Relaxed structures: Ta2WVS8

In Ta2WVS8, a fraction x of the Ta atoms was replaced by Nb. Every composition used one cell of 12 atoms with 2 of these sites, and the atoms and the lattice relaxed.

TaNbWVS8 (Pmm2), spin-polarized, relaxed in rVV10:
{"group": "Pmm2", "cell": {"a": 3.302, "b": 12.252, "c": 5.72}, "sites": [["Nb", "1a", 0, 0, 0.3285], ["S", "2g", 0, 0.1266, 0.6725], ["S", "2g", 0, 0.3761, 0.3258], ["S", "2h", 0.5, 0.1296, 0.1624], ["S", "2h", 0.5, 0.373, 0.8404], ["Ta", "1b", 0, 0.5, 0.6647], ["V", "1d", 0.5, 0.5, 0.1661], ["W", "1c", 0.5, 0, 0.8384]]}

Nb2WVS8 (Pmm2), spin-polarized, relaxed in rVV10:
{"group": "Pmm2", "cell": {"a": 3.301, "b": 12.242, "c": 5.721}, "sites": [["Nb", "1a", 0, 0, 0.3287], ["Nb", "1b", 0, 0.5, 0.6657], ["S", "2g", 0, 0.1267, 0.6727], ["S", "2g", 0, 0.3762, 0.3237], ["S", "2h", 0.5, 0.1298, 0.1626], ["S", "2h", 0.5, 0.3725, 0.842], ["V", "1d", 0.5, 0.5, 0.165], ["W", "1c", 0.5, 0, 0.8387]]}
